Ga2ScN3 (P63mc)

Ga2ScN3 was modelled from Ga2AlN3 (P63mc; itself made from GaN by substitution) by replacing Al by Sc.

Method
We optimised the atoms and lattice with plane-wave PBE in our DFT code, keeping the symmetry. We then ran G0W0@PBE (VASP) and r2SCAN (our DFT code) on the result. For comparison we relaxed it with the machine-learned potential PET-OMat-S.

Computing times, on virtual CPUs of a shared Intel Xeon (Granite Rapids) server
Method | k-points | One run
PBE (our DFT code) | 9×9×2 | 69 s on 1 CPU
r2SCAN (our DFT code) | 9×9×2 | 47 s on 1 CPU
HSE06 (our DFT code) | 5×5×1 | 89 s on 1 CPU
G0W0@PBE (VASP) | 4×4×1 | not given
PET-OMat-S | n/a | under 1 s on 1 CPU
One run is the wall time to compute the 12-atom cell from scratch, at fixed geometry with those k-points, plus any analysis of its bands, orbitals and charges, which differs between methods.

The G0W0@PBE gap is rough, as its k-mesh is coarse.

Properties
Band gap (eV): PBE gives 2.08, G0W0@PBE gives 3.04, r2SCAN gives 2.47
Formation energy (eV/atom): PBE gives −0.787, PET-OMat-S gives −0.857
Volume per atom (Å³): PBE gives 12.71, PET-OMat-S gives 12.74
Mean static permittivity: PBE gives 12.3
Bulk modulus (GPa): PBE gives 154, PET-OMat-S gives 149
Harmonic-mean electron mass (m_e): PBE gives 0.209, r2SCAN gives 0.218

In PBE the gap is direct; the valence edge is mainly N p; the conduction edge is mainly N s and Ga s.

Stability
At 0 K, PBE finds no imaginary vibration at the zone centre.

Structure
data_Ga2ScN3
_symmetry_space_group_name_H-M 'P63mc'
_symmetry_Int_Tables_number 186
_cell_length_a 3.317
_cell_length_b 3.317
_cell_length_c 16.015
_cell_angle_alpha 90
_cell_angle_beta 90
_cell_angle_gamma 120
loop_
_atom_site_label
_atom_site_fract_x
_atom_site_fract_y
_atom_site_fract_z
N1 0.6667 0.3333 0.2864
N2 0.3333 0.6667 0.1269
N3 0.3333 0.6667 0.4645
Sc1 0.3333 0.6667 0.3307
Ga1 0.6667 0.3333 0.1637
Ga2 0.3333 0.6667 0.0028

Sc has 4 N at 2.04 to 2.14 Å; Ga has 4 N at 1.97 to 2.01 Å.